Relaxed structures: NbNi2

In NbNi2, every Ni atom was replaced by Fe, Pt or Au. Each began in the structure of NbNi2, and the atoms and the lattice relaxed within its symmetry.

NbFe2 (Fd-3m), spin-polarized, relaxed in r2SCAN (VASP):
{"group": "Fd-3m", "origin": 2, "cell": {"a": 6.888}, "sites": [["Fe", "16d", 0, 0, 0.5], ["Nb", "8a", 0.125, 0.125, 0.125]]}

NbFe2 (Fd-3m), spin-polarized, relaxed in LDA (SIESTA) (doubtful):
{"group": "Fd-3m", "origin": 2, "cell": {"a": 6.628}, "sites": [["Fe", "16c", 0, 0, 0], ["Nb", "8b", 0.125, 0.125, 0.625]]}

NbAu2 (Fd-3m), unstable to distortion according to a learned potential, relaxed in r2SCAN (VASP):
{"group": "Fd-3m", "origin": 2, "cell": {"a": 7.572}, "sites": [["Au", "16d", 0, 0, 0.5], ["Nb", "8a", 0.125, 0.125, 0.125]]}

NbAu2 (Fd-3m), unstable to distortion according to a learned potential, relaxed in PBEsol (VASP):
{"group": "Fd-3m", "origin": 2, "cell": {"a": 7.508}, "sites": [["Au", "16d", 0, 0, 0.5], ["Nb", "8a", 0.125, 0.125, 0.125]]}

NbAu2 (Fd-3m), unstable to distortion according to a learned potential, relaxed in LDA (SIESTA):
{"group": "Fd-3m", "origin": 2, "cell": {"a": 7.485}, "sites": [["Au", "16d", 0, 0, 0.5], ["Nb", "8a", 0.125, 0.125, 0.125]]}

NbPt2 (Fd-3m), held on the lattice of NbNi2, relaxed in r2SCAN (VASP):
{"group": "Fd-3m", "origin": 2, "cell": {"a": 6.73}, "sites": [["Nb", "8b", 0.125, 0.125, 0.625], ["Pt", "16c", 0, 0, 0]]}

NbPt2 (Fd-3m), held on the lattice of NbNi2, relaxed in PBEsol (VASP):
{"group": "Fd-3m", "origin": 2, "cell": {"a": 6.695}, "sites": [["Nb", "8a", 0.125, 0.125, 0.125], ["Pt", "16d", 0, 0, 0.5]]}

NbPt2 (Fd-3m), held on the lattice of NbNi2, relaxed in LDA (SIESTA):
{"group": "Fd-3m", "origin": 2, "cell": {"a": 6.643}, "sites": [["Nb", "8b", 0.125, 0.125, 0.625], ["Pt", "16c", 0, 0, 0]]}
